Crystal record: Fe5Co2Ge (I4/mmm)

This crystal was modelled from Fe5Si3 (Im-3m) by replacing 33.3% of the Si by Ge in an ordered pattern, then replacing Si by Co.

The geometry is from PBEsol (GPAW, 650 eV cutoff) under symmetry constraints. Values from the machine-learned potential SevenNet-0 follow a separate relaxation.

Computing times, on virtual CPUs of a shared Intel Xeon server
Method | k-points | One run
PBEsol (GPAW) | 9×9×9 | 3.6 min on 8 CPUs
SevenNet-0 | n/a | under 1 s on 1 CPU
PBEsol+DMFT (w2dynamics) | 10×10×10 | not given
One run is the wall time to compute the 8-atom cell from scratch, at fixed geometry with those k-points, plus any analysis of its bands, orbitals and charges, which differs between methods. DMFT's k-points and times are for primitive cells, which can have fewer atoms, and one run covers its bands and all the iterations of its loop.

The density of states is a broadened average over interpolated bands, and can be 20% or more from the value at the Fermi level itself. Bulk Fe5Co2Ge was computed with parallel spins. At its relaxed geometry under PBEsol, one antiparallel start ends about 165 meV per magnetic atom higher, and no other order was tried.

Property | Method and value
Formation energy (eV/atom) | PBEsol gives −0.026, SevenNet-0 gives −0.060
Spin moment per atom (μB) | PBEsol gives 1.84
Volume per atom (Å³) | PBEsol gives 11.31, SevenNet-0 gives 11.03
Density of states at E_F (states/eV per atom) | PBEsol gives 0.98

It has no band gap in PBEsol, and the states at the Fermi level are mainly Fe d and Co d. Dynamical mean-field theory (PBEsol+DMFT in w2dynamics; U = 7.3 eV and J = 0.88 eV on Co d; U = 6.6 eV and J = 0.82 eV on Fe d) describes the paramagnet at 600 K. Such results depend on U and J. The paramagnet is a metal whose carriers scatter off the localised d electrons of Fe, so no mass enhancement is given. It has unscreened d moments of up to 2.1 μB.

At 0 K, SevenNet-0 finds it unstable against strain.

The crystal is tetragonal (I4/mmm). Its primitive cell in extended XYZ format, in Å:
8
Lattice="-2.7074 2.8908 2.8908 2.7074 -2.8908 2.8908 2.7074 2.8908 -2.8908" pbc="T T T"
Ge 2.707 0 0
Co 0 2.891 0
Co 0 0 2.891
Fe 0 0 0
Fe 1.354 1.445 1.445
Fe -1.354 1.445 1.445
Fe 1.354 1.445 -1.445
Fe 1.354 -1.445 1.445